Relaxed structures: SbVSe4

Biaxial strain was applied to SbVSe4 in the (0001) plane. Positive strain is tensile. Indices refer to the conventional cell of the ordered crystal (P63/mmc). The atoms and the rest of the lattice relaxed, so that the only stress is the imposed one.

SbVSe4 (P63/mmc), -1.2% biaxial strain in the (0001) plane, spin-polarized, relaxed in PBE+D3(BJ) (VASP):
{"group": "P6_3/mmc", "cell": {"a": 3.492, "c": 24.81}, "sites": [["Sb", "2b", 0, 0, 0.25], ["Se", "4f", "1/3", "2/3", 0.0604], ["Se", "4f", "1/3", "2/3", 0.6726], ["V", "2a", 0, 0, 0]]}

SbVSe4 (P63/mmc), -2.4% biaxial strain in the (0001) plane, spin-polarized, relaxed in PBE+D3(BJ) (VASP):
{"group": "P6_3/mmc", "cell": {"a": 3.45, "c": 25.182}, "sites": [["Sb", "2b", 0, 0, 0.25], ["Se", "4f", "1/3", "2/3", 0.0603], ["Se", "4f", "1/3", "2/3", 0.673], ["V", "2a", 0, 0, 0]]}

SbVSe4 (P63/mmc), -3.6% biaxial strain in the (0001) plane, spin-polarized, relaxed in PBE+D3(BJ) (VASP):
{"group": "P6_3/mmc", "cell": {"a": 3.407, "c": 25.459}, "sites": [["Sb", "2b", 0, 0, 0.25], ["Se", "4f", "1/3", "2/3", 0.0604], ["Se", "4f", "1/3", "2/3", 0.6732], ["V", "2a", 0, 0, 0]]}

SbVSe4 (P63/mmc), -3.6% biaxial strain in the (0001) plane, other dimensions held, spin-polarized, relaxed in PBE+D3(BJ) (VASP):
{"group": "P6_3/mmc", "cell": {"a": 3.407, "c": 24.446}, "sites": [["Sb", "2b", 0, 0, 0.25], ["Se", "4f", "1/3", "2/3", 0.0624], ["Se", "4f", "1/3", "2/3", 0.6705], ["V", "2a", 0, 0, 0]]}
